Relaxed structures: Ga5AlP6

In Ga5AlP6, one Ga atom in 20 (site 3 of 3) was replaced by Mg or Si. All runs used one cell of 48 atoms, in which the atoms and the lattice relaxed.

Ga5AlP6 (P-4m2), relaxed in r2SCAN+D3(BJ):
{"group": "P-4m2", "cell": {"a": 3.844, "c": 16.278}, "sites": [["Al", "1c", 0.5, 0.5, 0.5], ["Ga", "1a", 0, 0, 0], ["Ga", "2e", 0, 0, 0.3328], ["Ga", "2f", 0.5, 0.5, 0.1664], ["P", "2g", 0, 0.5, 0.2496], ["P", "2g", 0, 0.5, 0.5836], ["P", "2g", 0, 0.5, 0.9168]]}

Ga5AlP6 (P-4m2), relaxed in HSE06:
{"group": "P-4m2", "cell": {"a": 3.866, "c": 16.399}, "sites": [["Al", "1c", 0.5, 0.5, 0.5], ["Ga", "1a", 0, 0, 0], ["Ga", "2e", 0, 0, 0.3331], ["Ga", "2f", 0.5, 0.5, 0.1666], ["P", "2g", 0, 0.5, 0.2498], ["P", "2g", 0, 0.5, 0.5833], ["P", "2g", 0, 0.5, 0.9167]]}

Mg substituting for Ga (site 3 of 3) in Ga5AlP6 (P-4m2), 1 in 20, relaxed in r2SCAN:
{"group": "I-4m2", "cell": {"a": 7.722, "c": 32.942}, "sites": [["Al", "8h", 0.25, 0.25, 0.75], ["Ga", "2b", 0, 0, 0.5], ["Ga", "4e", 0, 0, 0.1663], ["Ga", "4e", 0, 0, 0.332], ["Ga", "4f", 0, 0.5, 0.1666], ["Ga", "4f", 0, 0.5, 0.5006], ["Ga", "4f", 0, 0.5, 0.6665], ["Ga", "16j", 0.2469, 0.2494, 0.5839], ["Mg", "2a", 0, 0, 0], ["P", "8i", 0, 0.2465, 0.6263], ["P", "8i", 0, 0.2498, 0.7917], ["P", "8i", 0, 0.2503, 0.4583], ["P", "8i", 0, 0.2507, 0.1249], ["P", "8i", 0, 0.2512, 0.2913], ["P", "8i", 0, 0.2589, 0.9558]]}

Mg substituting for Ga (site 3 of 3) in Ga5AlP6 (P-4m2), 1 in 20, relaxed in PBEsol:
{"group": "I-4m2", "cell": {"a": 7.705, "c": 32.858}, "sites": [["Al", "8h", 0.2499, 0.2501, 0.75], ["Ga", "2b", 0, 0, 0.5], ["Ga", "4e", 0, 0, 0.1662], ["Ga", "4e", 0, 0, 0.332], ["Ga", "4f", 0, 0.5, 0.1665], ["Ga", "4f", 0, 0.5, 0.5007], ["Ga", "4f", 0, 0.5, 0.6664], ["Ga", "16j", 0.2467, 0.2493, 0.5838], ["Mg", "2a", 0, 0, 0], ["P", "8i", 0, 0.2463, 0.6263], ["P", "8i", 0, 0.2498, 0.7919], ["P", "8i", 0, 0.2504, 0.4584], ["P", "8i", 0, 0.2507, 0.1248], ["P", "8i", 0, 0.2514, 0.2914], ["P", "8i", 0, 0.2588, 0.9558]]}

Mg substituting for Ga (site 3 of 3) in Ga5AlP6 (P-4m2), 1 in 20, relaxed in HSE06:
{"group": "I-4m2", "cell": {"a": 7.728, "c": 33.079}, "sites": [["Al", "8h", 0.25, 0.25, 0.75], ["Ga", "2b", 0, 0, 0.5], ["Ga", "4e", 0, 0, 0.1665], ["Ga", "4e", 0, 0, 0.3318], ["Ga", "4f", 0, 0.5, 0.1668], ["Ga", "4f", 0, 0.5, 0.5003], ["Ga", "4f", 0, 0.5, 0.6668], ["Ga", "16j", 0.2469, 0.2492, 0.584], ["Mg", "2a", 0, 0, 0], ["P", "8i", 0, 0.2466, 0.6265], ["P", "8i", 0, 0.2498, 0.7915], ["P", "8i", 0, 0.25, 0.4582], ["P", "8i", 0, 0.2507, 0.1251], ["P", "8i", 0, 0.2512, 0.2911], ["P", "8i", 0, 0.2593, 0.9557]]}

Si substituting for Ga (site 3 of 3) in Ga5AlP6 (P-4m2), 1 in 20, spin-polarized, relaxed in r2SCAN:
{"group": "I-4m2", "cell": {"a": 7.743, "c": 32.362}, "sites": [["Al", "8h", 0.25, 0.25, 0.75], ["Ga", "2b", 0, 0, 0.5], ["Ga", "4e", 0, 0, 0.1664], ["Ga", "4e", 0, 0, 0.3351], ["Ga", "4f", 0, 0.5, 0.0004], ["Ga", "4f", 0, 0.5, 0.1663], ["Ga", "4f", 0, 0.5, 0.666], ["Ga", "16j", 0.247, 0.25, 0.0824], ["P", "8i", 0, 0.2435, 0.9604], ["P", "8i", 0, 0.2488, 0.2922], ["P", "8i", 0, 0.2495, 0.1246], ["P", "8i", 0, 0.25, 0.4586], ["P", "8i", 0, 0.2505, 0.7919], ["P", "8i", 0, 0.2531, 0.6232], ["Si", "2a", 0, 0, 0]]}

Si substituting for Ga (site 3 of 3) in Ga5AlP6 (P-4m2), 1 in 20, spin-polarized, relaxed in PBEsol:
{"group": "I-4m2", "cell": {"a": 7.726, "c": 32.283}, "sites": [["Al", "8h", 0.25, 0.25, 0.25], ["Ga", "2b", 0, 0, 0.5], ["Ga", "4e", 0, 0, 0.1665], ["Ga", "4e", 0, 0, 0.3352], ["Ga", "4f", 0, 0.5, 0.0005], ["Ga", "4f", 0, 0.5, 0.1664], ["Ga", "4f", 0, 0.5, 0.666], ["Ga", "16j", 0.2468, 0.2501, 0.0825], ["P", "8i", 0, 0.2438, 0.9603], ["P", "8i", 0, 0.2486, 0.2923], ["P", "8i", 0, 0.2496, 0.1247], ["P", "8i", 0, 0.2499, 0.4586], ["P", "8i", 0, 0.2505, 0.792], ["P", "8i", 0, 0.2532, 0.6232], ["Si", "2a", 0, 0, 0]]}

Si substituting for Ga (site 3 of 3) in Ga5AlP6 (P-4m2), 1 in 20, spin-polarized, relaxed in r2SCAN+D3(BJ):
{"group": "I-4m2", "cell": {"a": 7.709, "c": 32.206}, "sites": [["Al", "8h", 0.25, 0.25, 0.75], ["Ga", "2b", 0, 0, 0.5], ["Ga", "4e", 0, 0, 0.1664], ["Ga", "4e", 0, 0, 0.3352], ["Ga", "4f", 0, 0.5, 0.0004], ["Ga", "4f", 0, 0.5, 0.1663], ["Ga", "4f", 0, 0.5, 0.666], ["Ga", "16j", 0.2469, 0.25, 0.0824], ["P", "8i", 0, 0.2435, 0.9604], ["P", "8i", 0, 0.2488, 0.2923], ["P", "8i", 0, 0.2495, 0.1246], ["P", "8i", 0, 0.25, 0.4586], ["P", "8i", 0, 0.2505, 0.792], ["P", "8i", 0, 0.2531, 0.6232], ["Si", "2a", 0, 0, 0]]}
